Computed properties of W2IrRu (Cmmm)

This crystal was modelled from W2IrRh (Cmmm) by replacing Rh by Ru.

Method
r2SCAN: meta-GGA DFT (our DFT code), gave the structure
PBEsol: plane-wave DFT (our DFT code), relaxed for itself

Computing times, on virtual CPUs of a shared AMD EPYC server
Method | k-points | One run
r2SCAN (our DFT code) | 8×8×13 | 50 s on 1 CPU
PBEsol (our DFT code) | 8×8×13 | 30 s on 1 CPU
rSCAN (GPAW) | 8×8×13 | not given
HSE06 (our DFT code) | 7×7×11 | 49 s on 4 CPUs
HISS (our DFT code) | 7×7×11 | 37 s on 4 CPUs
PBEsol+DMFT (w2dynamics) | 16×10×10 | not given
One run is the wall time to compute the 4-atom cell from scratch, at fixed geometry with those k-points, plus any analysis of its bands, orbitals and charges, which differs between methods. DMFT's k-points and times are for primitive cells, which can have fewer atoms, and one run covers its bands and all the iterations of its loop.

The plasma energy is the unscreened one, from the bands' slopes on the Fermi surface, which was sampled on a fine grid of its own, and not on the k-mesh. It is not the plasmon's energy, which is shifted by transitions between bands. Among metals that have been measured, Drude fits to optical data mostly come within 10% of such values for simple and noble metals. They are up to about 40% lower for transition metals and their compounds, and lower still for strongly correlated ones. The mean over directions is a root mean square. Spin-orbit coupling can matter with Ir and W: in tests on metals with 5d elements, it lowered the plasma energy by 5% typically and 17% at most. The resistivity is only the part that phonons cause in a perfect, ordered crystal, by the Boltzmann equation with harmonic phonons and no thermal expansion. In tests, half of 74 compounds measured 1.1 to 2 times r2SCAN's value, or 1.2 to 2.1 times PBEsol's, in part from their defects. A quarter measured more, carbides often several times as much, and a few about a third less than was computed. Spin-orbit coupling is left out, and can matter with Ir or W: in tests with Ta, W, Re, Ir and Pt, leaving it out put the resistivity 4 to 36% low. The mean over directions is the inverse of the mean conductivity, and is near a polycrystal's value.

Structure
The crystal is orthorhombic (Cmmm). Its primitive cell in POSCAR format:
W2IrRu
1.0
2.7703 -3.8618 0
2.7703 3.8618 0
0 0 2.768
Ru W Ir
1 2 1
Direct
0.5 0.5 0.5
0 0.5 0
0.5 0 0
0 0 0.5

Stability
At 0 K, r2SCAN finds no imaginary vibration in a supercell of 180 atoms.

Properties
Formation energy (eV/atom): r2SCAN gives −0.113, PBEsol gives −0.128
Volume per atom (Å³): r2SCAN gives 14.81, PBEsol gives 14.63
Resistivity from phonons at 300 K (mean over directions), in μΩ cm: r2SCAN gives 12.0, PBEsol gives 10.6
Drude plasma energy (mean over directions), in eV: r2SCAN gives 7.74, PBEsol gives 7.89

It has no band gap in r2SCAN, and the states at the Fermi level are mainly W d and Ru d. It has none in HSE06 or HISS either. Dynamical mean-field theory (PBEsol+DMFT in w2dynamics; U = 4.7 eV and J = 0.62 eV on Ru d) describes the paramagnet at 600 K. Such results depend on U and J. The paramagnet is a Fermi liquid. It has a mass enhancement of 1.1 and no large unscreened d moment.